Nb4Mo2C3 (P3m1)

This crystal was derived from Ta4Cr2C3 (P3m1; itself made from Ta2C by substitution) by replacing Cr by Mo, then replacing Ta by Nb.

How was it computed?
Structure relaxed by r2SCAN in our DFT code. Also run on that structure: the hybrid HSE06 (our DFT code). Relaxed separately: the machine-learned potential PET-OMat-S.

Computing times, on virtual CPUs of a shared AMD EPYC server
Method | k-points | One run
r2SCAN (our DFT code) | 11×11×2 | 40 s on 1 CPU
r2SCAN (VASP) | 11×11×2 | not given
v2-sregTM (VASP) | 11×11×2 | not given
SCAN (VASP) | 11×11×2 | not given
HSE06 (our DFT code) | 10×10×2 | 56 s on 4 CPUs
PET-OMat-S | n/a | under 1 s on 1 CPU
One run is the wall time to compute the 9-atom cell from scratch, at fixed geometry with those k-points, plus any analysis of its bands, orbitals and charges, which differs between methods.

The formation energy's elemental references include diamond-cubic C. HSE06 tends to make a metal's bands too wide and its moments too large, so a GGA is often nearer to measurement. The density of states is a broadened average over interpolated bands, and can be 20% or more from the value at the Fermi level itself.

Where are the atoms?
The crystal is trigonal (P3m1). Its primitive cell in extended XYZ format, in Å:
9
Lattice="3.1124 0 0 -1.5562 2.6954 0 0 0 14.5268" pbc="T T T"
C 0 0 0.095
C 0 0 4.863
C 0 0 9.64
Mo 0 1.797 1.236
Mo 0 1.797 5.997
Nb 1.556 0.898 3.619
Nb 1.556 0.898 8.391
Nb 0 1.797 10.885
Nb 1.556 0.898 13.383

What does the calculation predict?
Property | Method and value
Formation energy (eV/atom) | r2SCAN gives −0.470, PET-OMat-S gives −0.387
Volume per atom (Å³) | r2SCAN gives 13.54, PET-OMat-S gives 13.69
Bulk modulus (GPa) | PET-OMat-S gives 226
Density of states at E_F (states/eV per atom) | r2SCAN gives 0.41, HSE06 gives 0.33

It has no band gap in r2SCAN, and the states at the Fermi level are mainly Nb d and Mo d. It has none in HSE06 either.

What is known of its stability?
At 0 K, PET-OMat-S finds no imaginary vibration in a supercell of 36 atoms.